Triclinic Mn2As2Se5S3 from first principles

This crystal was modelled from MnAsSe4 (C2/m) by replacing 37.5% of the Se by S in an ordered pattern.

How was it computed?
We optimised the atoms and lattice with plane-wave r2SCAN+rVV10 in VASP. For comparison we relaxed it with rev-vdW-DF2 (VASP).

Computing times, on virtual CPUs of a shared Intel Xeon server
Method | k-points | One run
r2SCAN+rVV10 (VASP) | 6×6×6 | not given
rev-vdW-DF2 (VASP) | 6×6×6 | not given
HSE06 (VASP) | 3×3×3 | not given
PBEsol+DMFT (w2dynamics) | 6×6×6 | 10 min on 16 CPUs
One run is the wall time to compute the 12-atom cell from scratch, at fixed geometry with those k-points, plus any analysis of its bands, orbitals and charges, which differs between methods. DMFT's k-points and times are for primitive cells, which can have fewer atoms, and one run covers its bands and all the iterations of its loop.

r2SCAN+rVV10 tends to overstate a metal's moments. The formation energy's elemental references include antiferromagnetic fcc Mn and the S8 molecule. The density of states is a broadened average over interpolated bands, and can be 20% or more from the value at the Fermi level itself. The spins were started parallel, and another order may lie lower.

What does the calculation predict?
Property | Method and value
Formation energy (eV/atom) | r2SCAN+rVV10 gives −0.393, rev-vdW-DF2 gives −0.315
Spin moment per atom (μB) | r2SCAN+rVV10 gives 0.39, rev-vdW-DF2 gives 0.37
Volume per atom (Å³) | r2SCAN+rVV10 gives 21.17, rev-vdW-DF2 gives 20.77
Density of states within 0.4 eV of E_F (states/eV per atom) | r2SCAN+rVV10 gives 0.26, rev-vdW-DF2 gives 0.37

It has no band gap in r2SCAN+rVV10, and the states at the Fermi level are mainly Se p, Mn d and S p. Dynamical mean-field theory (PBEsol+DMFT in w2dynamics; U = 6 eV and J = 0.76 eV on Mn d; a static U of 2 eV on As p and 3 eV on S p and 3 eV on Se p) describes the paramagnet at 600 K. Such results depend on U and J, and some true Mott insulators stay metals. The paramagnet is a bad metal, in which d electrons of Mn scatter too strongly to form quasiparticles, so it has no mass enhancement. It has unscreened d moments of up to 2.7 μB.

What is known of its stability?
Its r2SCAN+rVV10 energy of mixing from MnAsSe4 and MnAsS4 in the C2/m structure is +8 meV/atom.

Where are the atoms?
The crystal is triclinic (P1). Its primitive cell in POSCAR format:
Mn2As2Se5S3
1.0
-5.9515 1.7259 0.0794
0.0329 7.0235 0.0026
0.8884 -3.5098 -6.0825
Mn As S Se
2 2 3 5
Direct
0.0035 0.9939 0.999
0.0036 0.5028 0.9987
0.004 0.0002 0.4999
0.9993 0.5036 0.5045
0.7783 0.8798 0.6523
0.2251 0.1175 0.3488
0.2199 0.6337 0.8767
0.7451 0.3844 0.647
0.2574 0.6167 0.3543
0.2468 0.1325 0.8823
0.7542 0.8682 0.1209
0.7628 0.3666 0.1156